Relaxed structures: BaCrS2

Films of BaCrS2 with (100) faces were cut to different thicknesses. Each has the bulk's composition, and bare surfaces. Indices refer to the conventional cell of the ordered crystal (P4/nmm). The in-plane lattice was held at the bulk's, and all atoms relaxed.

The (100) surface of BaCrS2 (P4/nmm), 4.5 Å film, spin-polarized, relaxed in PBEsol:
8
Lattice="4.533 0 0 0 8.934 0 0 0 15.2665" pbc="T T F"
S 0 0.041 6.362
S 2.266 5.82 6.597
Cr 2.266 8.148 6.662
Ba 2.266 2.764 6.799
Ba 0 6.17 8.468
Cr 0 0.786 8.604
S 0 3.114 8.67
S 2.266 8.893 8.905

The (100) surface of BaCrS2 (P4/nmm), 6.8 Å film, spin-polarized, relaxed in PBEsol:
12
Lattice="4.533 0 0 0 8.934 0 0 0 17.533" pbc="T T F"
S 0 0.202 6.402
S 2.266 5.766 6.624
Cr 2.266 8.078 6.57
Ba 2.266 2.744 6.686
S 2.266 0.03 8.766
Cr 0 0.693 8.766
S 0 3.059 8.766
Ba 0 6.166 8.766
Ba 2.266 2.744 10.847
S 2.266 5.766 10.909
Cr 2.266 8.078 10.963
S 0 0.202 11.131

The (100) surface of BaCrS2 (P4/nmm), 9.1 Å film, spin-polarized, relaxed in PBEsol:
16
Lattice="4.533 0 0 0 8.934 0 0 0 19.7994" pbc="T T F"
S 0 0.168 6.401
S 2.266 5.782 6.622
Cr 2.266 8.107 6.564
Ba 2.266 2.762 6.785
Ba 0 6.199 8.641
Cr 0 0.744 8.723
S 2.266 0.056 8.795
S 0 3.1 8.803
S 2.266 5.834 10.997
S 0 8.878 11.004
Cr 2.266 8.19 11.077
Ba 2.266 2.735 11.158
Ba 0 6.172 13.014
Cr 0 0.827 13.235
S 0 3.152 13.177
S 2.266 8.766 13.399
